Relaxed structures: Pb2SSe

Films of Pb2SSe with (110) faces were cut to different thicknesses. Each has the bulk's composition, and bare surfaces. Indices refer to the conventional cell of the ordered crystal (P4/mmm). On the cubic axes of the simpler crystal in which S and Se aren't told apart, (110) is of the type {100}. The in-plane lattice was held at the bulk's, and all atoms relaxed.

The (110) surface of Pb2SSe (P4/mmm), 6.0 Å film, relaxed in LDA (Quantum ESPRESSO):
8
Lattice="5.9399 0 0 0 5.9442 0 0 0 15.9778" pbc="T T F"
Pb 0 2.972 6.53
Pb 2.97 0 6.622
Se 0 0 6.699
S 2.97 2.972 6.723
S 2.97 0 9.254
Se 0 2.972 9.279
Pb 0 0 9.448
Pb 2.97 2.972 9.356

The (110) surface of Pb2SSe (P4/mmm), 8.9 Å film, relaxed in LDA (Quantum ESPRESSO):
12
Lattice="5.9399 0 0 0 5.9442 0 0 0 18.9556" pbc="T T F"
Se 0 0 6.535
Pb 0 2.972 6.57
S 2.97 2.972 6.646
Pb 2.97 0 6.686
Pb 0 0 9.478
S 2.97 0 9.478
Se 0 2.972 9.478
Pb 2.97 2.972 9.478
Pb 2.97 0 12.27
S 2.97 2.972 12.309
Se 0 0 12.421
Pb 0 2.972 12.386

The (110) surface of Pb2SSe (P4/mmm), 11.9 Å film, relaxed in LDA (Quantum ESPRESSO):
16
Lattice="5.9399 0 0 0 5.9442 0 0 0 21.9335" pbc="T T F"
Se 0 0 6.551
Pb 0 2.972 6.553
Pb 2.97 0 6.654
S 2.97 2.972 6.705
S 2.97 0 9.344
Pb 0 0 9.392
Se 0 2.972 9.368
Pb 2.97 2.972 9.411
Pb 2.97 0 12.523
Pb 0 2.972 12.541
Se 0 0 12.566
S 2.97 2.972 12.59
S 2.97 0 15.229
Pb 2.97 2.972 15.279
Pb 0 0 15.38
Se 0 2.972 15.383
